Relaxed structures: W7Cr6

Films of W7Cr6 with (10-11) faces were cut to different thicknesses. Each has the bulk's composition, and bare surfaces. The in-plane lattice was held at the bulk's, and all atoms relaxed.

W7Cr6 (R-3m), relaxed in PBEsol:
{"group": "R-3m", "cell": {"a": 4.813, "c": 26.719}, "sites": [["Cr", "18h", 0.0063, 0.5031, 0.411], ["W", "3a", 0, 0, 0], ["W", "6c", 0, 0, 0.1677], ["W", "6c", 0, 0, 0.3502], ["W", "6c", 0, 0, 0.4523]]}

The (10-11) surface of W7Cr6 (R-3m), 4.1 Å film, spin-polarized, relaxed in r2SCAN:
13
Lattice="4.8318 0 0 -2.4159 9.0639 0 0 0 16.7249" pbc="T T F"
Cr 0 6.57 6.564
W 2.416 5.396 6.927
W 2.416 8.079 7.197
Cr 1.179 1.606 7.729
Cr 3.653 1.606 7.729
W 0 4.178 7.817
W 0 8.418 8.362
W 2.416 3.593 8.908
Cr -1.237 6.166 8.996
Cr 1.237 6.166 8.996
W 2.416 8.756 9.528
W 0 2.375 9.798
Cr 2.416 1.202 10.161

The (10-11) surface of W7Cr6 (R-3m), 4.1 Å film, spin-polarized, relaxed in PBEsol:
13
Lattice="4.8129 0 0 -2.4064 9.0142 0 0 0 16.7249" pbc="T T F"
Cr 0 6.427 6.721
W 2.406 5.473 6.918
W 2.406 8.117 7.163
Cr 1.121 1.537 7.746
Cr 3.692 1.537 7.746
W 0 4.121 7.943
W 0 8.372 8.362
W 2.406 3.608 8.782
Cr -1.285 6.192 8.978
Cr 1.285 6.192 8.978
W 2.406 8.626 9.561
W 0 2.256 9.807
Cr 2.406 1.302 10.004

The (10-11) surface of W7Cr6 (R-3m), 8.2 Å film, relaxed in r2SCAN:
26
Lattice="4.8318 0 0 -2.4159 9.0639 0 0 0 20.8431" pbc="T T F"
Cr 0 6.268 6.817
W 2.416 4.958 6.867
W 2.416 8.122 7.245
W 0 4.025 7.811
Cr 0.993 1.58 7.85
Cr 3.839 1.58 7.85
W 0 8.504 8.17
Cr -1.241 6.283 8.735
Cr 1.241 6.283 8.735
W 2.416 3.777 9.13
W 2.416 8.644 9.863
Cr 2.416 1.145 9.987
W 0 2.279 10.218
W 0 4.846 10.625
Cr 2.416 5.98 10.856
W 0 7.546 10.98
W 2.416 3.348 11.713
Cr 1.241 0.842 12.108
Cr 3.591 0.842 12.108
W 2.416 7.685 12.673
W 0 3.1 13.032
Cr -0.993 5.546 12.993
Cr 0.993 5.546 12.993
W 0 8.068 13.598
Cr 0 0.858 14.026
W 2.416 2.167 13.976

The (10-11) surface of W7Cr6 (R-3m), 8.2 Å film, relaxed in PBEsol:
26
Lattice="4.8129 0 0 -2.4064 9.0142 0 0 0 20.8431" pbc="T T F"
Cr 0 6.241 6.792
W 2.406 4.976 6.874
W 2.406 8.057 7.252
W 0 4.012 7.813
Cr 1.022 1.581 7.86
Cr 3.791 1.581 7.86
W 0 8.449 8.159
Cr -1.233 6.251 8.779
Cr 1.233 6.251 8.779
W 2.406 3.763 9.134
W 2.406 8.596 9.859
Cr 2.406 1.141 9.975
W 0 2.27 10.208
W 0 4.816 10.635
Cr 2.406 5.946 10.868
W 0 7.505 10.984
W 2.406 3.323 11.709
Cr 1.233 0.835 12.064
Cr 3.58 0.835 12.064
W 2.406 7.652 12.684
W 0 3.074 13.031
Cr -1.022 5.505 12.983
Cr 1.022 5.505 12.983
W 0 8.044 13.591
W 2.406 2.111 13.969
Cr 0 0.845 14.051

The (10-11) surface of W7Cr6 (R-3m), 12.4 Å film, relaxed in r2SCAN:
39
Lattice="4.8318 0 0 -2.4159 9.0639 0 0 0 24.9613" pbc="T T F"
Cr 0 6.247 6.802
W 2.416 4.795 6.905
W 2.416 8.113 7.226
W 0 3.897 7.824
Cr 1.197 1.638 7.869
Cr 3.635 1.638 7.869
W 0 8.54 8.155
Cr -1.219 6.256 8.627
Cr 1.219 6.256 8.627
W 2.416 3.771 9.219
W 2.416 8.646 9.756
Cr 2.416 1.161 10.05
W 0 2.274 10.215
W 0 4.835 10.597
Cr 2.416 5.955 10.767
W 0 7.559 10.958
W 2.416 3.315 11.854
Cr 1.25 0.852 12.087
Cr 3.582 0.852 12.087
W 2.416 7.772 12.481
Cr -1.166 5.627 12.874
Cr 1.166 5.627 12.874
W 0 3.164 13.107
W 0 7.985 14.003
Cr 0 0.524 14.195
W 2.416 1.645 14.364
W 2.416 4.206 14.746
Cr 0 5.318 14.912
W 2.416 6.897 15.205
W 0 2.708 15.743
Cr 1.196 0.223 16.334
Cr 3.635 0.223 16.334
W 0 7.003 16.806
W 2.416 2.582 17.137
Cr -1.219 4.841 17.092
Cr 1.219 4.841 17.092
W 2.416 7.43 17.735
W 0 1.684 18.056
Cr 2.416 0.232 18.159

The (10-11) surface of W7Cr6 (R-3m), 12.4 Å film, relaxed in PBEsol:
39
Lattice="4.8129 0 0 -2.4064 9.0142 0 0 0 24.9613" pbc="T T F"
Cr 0 6.202 6.827
W 2.406 4.786 6.928
W 2.406 8.072 7.252
W 0 3.888 7.843
Cr 1.176 1.629 7.891
Cr 3.637 1.629 7.891
W 0 8.491 8.161
Cr -1.215 6.228 8.672
Cr 1.215 6.228 8.672
W 2.406 3.754 9.233
W 2.406 8.612 9.772
Cr 2.406 1.153 10.051
W 0 2.267 10.231
W 0 4.813 10.615
Cr 2.406 5.928 10.781
W 0 7.519 10.965
W 2.406 3.301 11.852
Cr 1.244 0.848 12.084
Cr 3.569 0.848 12.084
W 2.406 7.729 12.481
Cr -1.163 5.596 12.878
Cr 1.163 5.596 12.878
W 0 3.143 13.11
W 0 7.939 13.997
Cr 0 0.516 14.181
W 2.406 1.631 14.346
W 2.406 4.177 14.73
Cr 0 5.29 14.91
W 2.406 6.846 15.189
W 0 2.689 15.729
Cr 1.191 0.216 16.289
Cr 3.622 0.216 16.289
W 0 6.967 16.8
W 2.406 2.556 17.118
Cr -1.23 4.815 17.07
Cr 1.23 4.815 17.07
W 2.406 7.386 17.709
W 0 1.658 18.034
Cr 2.406 0.241 18.135
